Relaxed structures: PtCu3

Films of PtCu3 with (111) faces were cut to different thicknesses. Each has the bulk's composition, and bare surfaces. The in-plane lattice was held at the bulk's, and all atoms relaxed.

The (111) surface of PtCu3 (Pm-3m), 4.3 Å film, relaxed in PBE (VASP):
8
Lattice="5.275 0 0 -2.6375 4.5683 0 0 0 15.1525" pbc="T T F"
Cu 0 1.483 6.487
Cu -1.353 3.827 6.487
Cu 1.353 3.827 6.487
Pt 2.638 1.523 6.599
Pt 0 3.046 8.554
Cu 1.284 0.741 8.666
Cu 3.991 0.741 8.666
Cu 2.638 3.086 8.666

The (111) surface of PtCu3 (Pm-3m), 6.5 Å film, relaxed in PBE (VASP):
12
Lattice="5.275 0 0 -2.6375 4.5683 0 0 0 17.3049" pbc="T T F"
Cu 0 1.499 6.514
Pt 2.638 1.523 6.543
Cu -1.34 3.819 6.514
Cu 1.34 3.819 6.514
Cu 1.319 0.761 8.652
Cu 3.956 0.761 8.652
Pt 0 3.046 8.652
Cu 2.637 3.046 8.652
Pt 0 0 10.762
Cu 2.638 0.024 10.791
Cu 1.34 2.272 10.791
Cu 3.935 2.272 10.791

The (111) surface of PtCu3 (Pm-3m), 8.6 Å film, relaxed in PBE (VASP):
16
Lattice="5.275 0 0 -2.6375 4.5683 0 0 0 19.4574" pbc="T T F"
Cu 0 1.499 6.511
Pt 2.638 1.523 6.55
Cu -1.339 3.819 6.511
Cu 1.339 3.819 6.511
Cu 1.312 0.758 8.658
Cu 3.963 0.758 8.658
Pt 0 3.046 8.654
Cu 2.638 3.053 8.658
Pt 0 0 10.804
Cu -1.312 2.288 10.799
Cu 1.312 2.288 10.799
Cu 0 4.561 10.799
Cu 0 1.546 12.947
Pt 2.638 1.523 12.908
Cu -1.298 3.795 12.947
Cu 1.298 3.795 12.947

The (111) surface of PtCu3 (Pm-3m), 10.8 Å film, relaxed in PBE (VASP):
20
Lattice="5.275 0 0 -2.6375 4.5683 0 0 0 21.6099" pbc="T T F"
Cu 0 1.499 6.514
Pt 2.638 1.523 6.544
Cu -1.339 3.819 6.514
Cu 1.339 3.819 6.514
Cu 1.314 0.758 8.656
Cu 3.961 0.758 8.656
Pt 0 3.046 8.656
Cu 2.638 3.051 8.656
Pt 0 0 10.805
Cu 2.638 0 10.805
Cu -1.319 2.284 10.805
Cu 1.319 2.284 10.805
Cu 0 1.517 12.953
Pt 2.638 1.523 12.954
Cu -1.324 3.81 12.953
Cu 1.324 3.81 12.953
Cu 1.299 0.75 15.096
Cu 3.976 0.75 15.096
Pt 0 3.046 15.066
Cu 2.638 3.069 15.096
